Relaxed structures: Ga3O4

A uniaxial stress strained Ga3O4 along [001]. Positive strain is tensile. The atoms and the rest of the lattice relaxed, so that the only stress is the imposed one.

Ga3O4 (Fd-3m), -0.8% uniaxial strain along [001], relaxed in PBE:
{"group": "I4_1/amd", "origin": 2, "cell": {"a": 6.108, "c": 8.543}, "sites": [["Ga", "4b", 0, 0.25, 0.375], ["Ga", "8c", 0, 0, 0], ["O", "16h", 0, 0.0255, 0.7618]]}

Ga3O4 (Fd-3m), +0.8% uniaxial strain along [001], relaxed in PBE:
{"group": "I4_1/amd", "origin": 2, "cell": {"a": 6.072, "c": 8.681}, "sites": [["Ga", "4a", 0, 0.25, 0.875], ["Ga", "8d", 0, 0, 0.5], ["O", "16h", 0, 0.0244, 0.2631]]}

Ga3O4 (Fd-3m), +1.6% uniaxial strain along [001], relaxed in PBE:
{"group": "I4_1/amd", "origin": 2, "cell": {"a": 6.055, "c": 8.75}, "sites": [["Ga", "4a", 0, 0.25, 0.875], ["Ga", "8d", 0, 0, 0.5], ["O", "16h", 0, 0.0239, 0.2637]]}

Ga3O4 (Fd-3m), +1.6% uniaxial strain along [001], other dimensions held, relaxed in PBE:
{"group": "I4_1/amd", "origin": 2, "cell": {"a": 6.09, "c": 8.75}, "sites": [["Ga", "4a", 0, 0.25, 0.875], ["Ga", "8d", 0, 0, 0.5], ["O", "16h", 0, 0.0246, 0.2635]]}
